Computed properties of Mo4NiGaC2 (P-6m2)

Mo4NiGaC2 was derived from V4NiGaC2 (P-6m2) by replacing V by Mo.

The geometry is from r2SCAN (VASP, 520 eV cutoff) under symmetry constraints. Values from PBEsol (VASP), the machine-learned potential SevenNet-0 and mBEEF (VASP) follow a separate relaxation.

Computing times, on virtual CPUs of a shared Intel Xeon server
Method | k-points | One run
r2SCAN (VASP) | 15×15×3 | 3.9 min on 6 CPUs
PBEsol (VASP) | 15×15×3 | 2.1 min on 2 CPUs
rSCAN (VASP) | 15×15×3 | 2.8 min on 8 CPUs
mBEEF (VASP) | 15×15×3 | 3.7 min on 8 CPUs
SevenNet-0 | n/a | under 1 s on 1 CPU
One run is the wall time to compute the 8-atom cell from scratch, at fixed geometry with those k-points, plus any analysis of its bands, orbitals and charges, which differs between methods.

The properties listed below are for a state with no moment on Ni. The formation energy's elemental references include diamond-cubic C. Optical values are for the mean permittivity over polarisations, from direct transitions, broadened by 0.1 eV or more, and lack excitons, local fields and phonons. They have a k-mesh of their own (22×22×4), which can leave them a few per cent off. Free electrons have Gaussian fillings of 0.2 eV here, and an assumed damping of 0.1 eV. In tests on known metals, the reflectance of orange or red light was typically 5 points off, but up to 30 in coloured ones such as copper and gold. In tests on known crystals, the index and extinction at 193 nm were typically 0.1 off, and at times 0.6. mBEEF is a meta-GGA that was fitted to molecules, solids and adsorption together. The density of states is a broadened average over interpolated bands, and can be 20% or more from the value at the Fermi level itself.

The crystal is hexagonal (P-6m2). Its primitive cell in POSCAR format:
Mo4NiGaC2
1.0
3.0685 0 0
-1.5342 2.6574 0
0 0 12.6649
C Mo Ni Ga
2 4 1 1
Direct
0.6667 0.3333 0.2413
0.6667 0.3333 0.7587
0 0 0.3312
0 0 0.6688
0.3333 0.6667 0.1512
0.3333 0.6667 0.8488
0 0 0
0.3333 0.6667 0.5

Property | Method and value
Formation energy (eV/atom) | r2SCAN gives −0.012, PBEsol gives −0.056, SevenNet-0 gives −0.123, mBEEF gives 0.033
Volume per atom (Å³) | r2SCAN gives 12.91, PBEsol gives 12.68, SevenNet-0 gives 12.81, mBEEF gives 12.69
Reflectance at 589 nm (%) | r2SCAN gives 57.0, PBEsol gives 57.3, mBEEF gives 57.3
Refractive index at 589 nm | r2SCAN gives 3.66, PBEsol gives 3.57, mBEEF gives 3.75
Extinction coefficient at 193 nm | r2SCAN gives 2.32, PBEsol gives 2.41, mBEEF gives 2.38
Bulk modulus (GPa) | SevenNet-0 gives 215
Density of states at E_F (states/eV per atom) | r2SCAN gives 0.78, PBEsol gives 0.82, mBEEF gives 0.74

It has no band gap in r2SCAN, and the states at the Fermi level are mainly Mo d and Ni d.

At 0 K, SevenNet-0 finds it unstable, with imaginary vibration in a supercell of 32 atoms (down to 70i cm⁻¹).